Relaxed structures: YLuO3

Biaxial strain was applied to YLuO3 in the (11-20) plane. Positive strain is tensile. The atoms and the rest of the lattice relaxed, so that the only stress is the imposed one.

YLuO3 (P3m1), -2% biaxial strain in the (11-20) plane, relaxed in PBE (VASP):
{"group": "Cm", "cell": {"a": 6.141, "b": 3.69, "c": 5.717, "beta": 90.0}, "sites": [["Lu", "2a", 0.1613, 0.5, 0.2553], ["O", "2a", 0.0015, 0, 0.3453], ["O", "2a", 0.164, 0.5, 0.641], ["O", "2a", 0.3357, 0, 0.0012], ["Y", "2a", 0.0041, 0, 0.7573]]}

YLuO3 (P3m1), -1% biaxial strain in the (11-20) plane, relaxed in PBE (VASP):
{"group": "Cm", "cell": {"a": 6.203, "b": 3.653, "c": 5.775, "beta": 90.0}, "sites": [["Lu", "2a", 0.1639, 0.5, 0.256], ["O", "2a", 0.0006, 0, 0.3459], ["O", "2a", 0.1654, 0.5, 0.6401], ["O", "2a", 0.3347, 0, 0.0008], ["Y", "2a", 0.0021, 0, 0.7571]]}

YLuO3 (P3m1), +1% biaxial strain in the (11-20) plane, relaxed in PBE (VASP):
{"group": "Cm", "cell": {"a": 6.329, "b": 3.584, "c": 5.892, "beta": 90.0}, "sites": [["Lu", "2a", 0.3304, 0, 0.7422], ["O", "2a", 0.0004, 0, 0.6534], ["O", "2a", 0.1684, 0.5, 0], ["O", "2a", 0.3322, 0, 0.3612], ["Y", "2a", 0.002, 0, 0.2433]]}

YLuO3 (P3m1), +2% biaxial strain in the (11-20) plane, relaxed in PBE (VASP):
{"group": "Cm", "cell": {"a": 6.391, "b": 3.552, "c": 5.95, "beta": 90.0}, "sites": [["Lu", "2a", 0.3273, 0, 0.7412], ["O", "2a", 0.0005, 0, 0.6532], ["O", "2a", 0.1704, 0.5, 0.0005], ["O", "2a", 0.3312, 0, 0.3616], ["Y", "2a", 0.0039, 0, 0.2434]]}

YLuO3 (P3m1), +2% biaxial strain in the (11-20) plane, other dimensions held, relaxed in PBE (VASP):
{"group": "Cm", "cell": {"a": 6.391, "b": 3.618, "c": 5.95, "beta": 90.0}, "sites": [["Lu", "2a", 0.3301, 0, 0.7397], ["O", "2a", 0.0002, 0, 0.6537], ["O", "2a", 0.1686, 0.5, 0.0013], ["O", "2a", 0.3323, 0, 0.3614], ["Y", "2a", 0.0021, 0, 0.2439]]}
